Crystal record: H2TaNbSe6 (R3)

H2TaNbSe6 was modelled from H2TaNbO6 (R3; itself made from LiNbO3 by substitution) by replacing O by Se.

Method
We optimised the atoms and lattice with plane-wave PBE+D3(BJ) in VASP, keeping the symmetry.

Computing times, on virtual CPUs of a shared server
Method | k-points | One run
PBE+D3(BJ) (VASP) | 7×7×7 | 3.1 min on 4 CPUs
LAK (VASP) | 7×7×7 | 5.6 min on 6 CPUs
One run is the wall time to compute the 10-atom cell from scratch, at fixed geometry with those k-points, plus any analysis of its bands, orbitals and charges, which differs between methods.

A machine-learned potential finds that this structure, once disturbed, distorts and gains at least 90 meV per atom. The density of states is a broadened average over interpolated bands, and can be 20% or more from the value at the Fermi level itself.

Structure
data_H2TaNbSe6
_symmetry_space_group_name_H-M 'R3'
_symmetry_Int_Tables_number 146
_cell_length_a 6.04
_cell_length_b 6.04
_cell_length_c 17.581
_cell_angle_alpha 90
_cell_angle_beta 90
_cell_angle_gamma 120
loop_
_atom_site_label
_atom_site_fract_x
_atom_site_fract_y
_atom_site_fract_z
H1 0 0 0.4217
H2 0 0 0.5783
Se1 0.0094 0.3451 0.2549
Se2 0.3329 0.3437 0.0784
Nb1 0 0 0.1668
Ta1 0 0 0.8332

Properties
Formation energy (eV/atom): PBE+D3(BJ) gives −0.310
Volume per atom (Å³): PBE+D3(BJ) gives 18.51
Density of states at E_F (states/eV per atom): PBE+D3(BJ) gives 0.30

It has no band gap in PBE+D3(BJ).